Relaxed structures: Sn3S4Se2

In Sn3S4Se2, every Sn atom was replaced by V, Ge, Zr or Mo. Each began in the structure of Sn3S4Se2, and the atoms and the lattice relaxed within its symmetry.

Zr3S4Se2 (P-3m1), relaxed in rVV10 (doubtful):
{"group": "P-3m1", "cell": {"a": 3.742, "c": 17.845}, "sites": [["S", "2d", "1/3", "2/3", 0.0808], ["S", "2d", "1/3", "2/3", 0.7558], ["Se", "2d", "1/3", "2/3", 0.4163], ["Zr", "1a", 0, 0, 0], ["Zr", "2c", 0, 0, 0.3231]]}

V3S4Se2 (P-3m1), held on the lattice of Sn3S4Se2, spin-polarized, relaxed in rVV10:
{"group": "P-3m1", "cell": {"a": 3.805, "c": 17.732}, "sites": [["S", "2d", "1/3", "2/3", 0.0671], ["S", "2d", "1/3", "2/3", 0.725], ["Se", "2d", "1/3", "2/3", 0.4199], ["V", "1a", 0, 0, 0], ["V", "2c", 0, 0, 0.3336]]}
